Crystal record: La3AlB (Pm-3m)

This crystal was derived from Gd3AlC (Pm-3m) by replacing Gd by La, then replacing C by B.

We optimised the atoms and lattice with plane-wave PBE in VASP, keeping the symmetry. For comparison we relaxed it with the machine-learned potential PET-OMat-S.

Computing times, on virtual CPUs of a shared server
Method | k-points | One run
PBE (VASP) | 8×8×8 | not given
SCAN (GPAW) | 8×8×8 | 29 min on 4 CPUs
PET-OMat-S | n/a | under 1 s on 1 CPU
One run is the wall time to compute the 5-atom cell from scratch, at fixed geometry with those k-points, plus any analysis of its bands, orbitals and charges, which differs between methods.

A machine-learned potential finds that this structure, once disturbed, distorts and gains at least 24 meV per atom. The density of states is a broadened average over interpolated bands, and can be 20% or more from the value at the Fermi level itself. PBE: This metal's phonons change too much with the k-mesh or smearing to give.

The crystal is cubic (Pm-3m). Its primitive cell in JSON:
{"lattice_angstrom": [[5.2928, 0.0, 0.0], [0.0, 5.2928, 0.0], [0.0, 0.0, 5.2928]], "species": ["B", "Al", "La", "La", "La"], "fractional": [[0.5, 0.5, 0.5], [0.0, 0.0, 0.0], [0.5, 0.5, 0.0], [0.5, 0.0, 0.5], [0.0, 0.5, 0.5]]}

Property | PBE | PET-OMat-S
Formation energy (eV/atom) | −0.027 | −0.022
Volume per atom (Å³) | 29.65 | 29.54
Bulk modulus (GPa) | 45 | 45
Density of states at E_F (states/eV per atom) | 1.04 | n/a

It has no band gap in PBE.

At 0 K, PBE finds it unstable, with imaginary vibration at the zone centre (down to 94i cm⁻¹).